Crystal record: Pb4ZnS4Se (Cm)

This crystal was derived from Pb4CdS4Se (Cm; itself made from PbS by substitution) by replacing Cd by Zn.

How was it computed?
The geometry is from PBEsol (VASP, 450 eV cutoff) under symmetry constraints. Single-point runs followed with the hybrid HSE06@PBE (GPAW). Values from the machine-learned potential PET-OMat-S follow a separate relaxation.

Computing times, on virtual CPUs of a shared server
Method | k-points | One run
PBEsol (VASP) | 6×6×6 | not given
GLLB-SC (GPAW) | 6×6×6 | 4.4 min on 8 CPUs
HSE06@PBE (GPAW) | 3×3×3 | 7.8 min on 4 CPUs
PET-OMat-S | n/a | under 1 s on 1 CPU
One run is the wall time to compute the 10-atom cell from scratch, at fixed geometry with those k-points, plus any analysis of its bands, orbitals and charges, which differs between methods.

Spin-orbit coupling is left out of the properties listed below, though the crystal holds Pb. The formation energy's elemental references include the S8 molecule.

What does the calculation predict?
Method | Band gap (eV) | Formation energy (eV/atom) | Volume per atom (Å³) | Bulk modulus (GPa)
PBEsol | 0.85 | −0.517 | 25.64 | n/a
HSE06@PBE | 1.40 | n/a | n/a | n/a
PET-OMat-S | n/a | −0.537 | 27.78 | 26

In PBEsol the gap is indirect; the valence edge is mainly S p and Pb s. GLLB-SC in the program GPAW disagrees on the band gap, giving 1.85 eV.

What is known of its stability?
At 0 K, PET-OMat-S finds no imaginary vibration in a supercell of 80 atoms.

Where are the atoms?
The crystal is monoclinic (Cm). Its primitive cell in extended XYZ format, in Å:
10
Lattice="0 -4.1155 0 -7.1508 2.0578 0.2663 -1.6155 2.0578 -8.6509" pbc="T T T"
S -3.733 0 -7.723
S -1.321 0 -2.4
S -7.949 0 -5.57
S -4.974 0 -0.188
Se -4.855 2.058 -4.685
Zn -4.943 2.058 -7.172
Pb -8.445 0 -8.281
Pb -6.416 0 -3.38
Pb -3.097 -2.058 -1.647
Pb -2.482 0 -5.069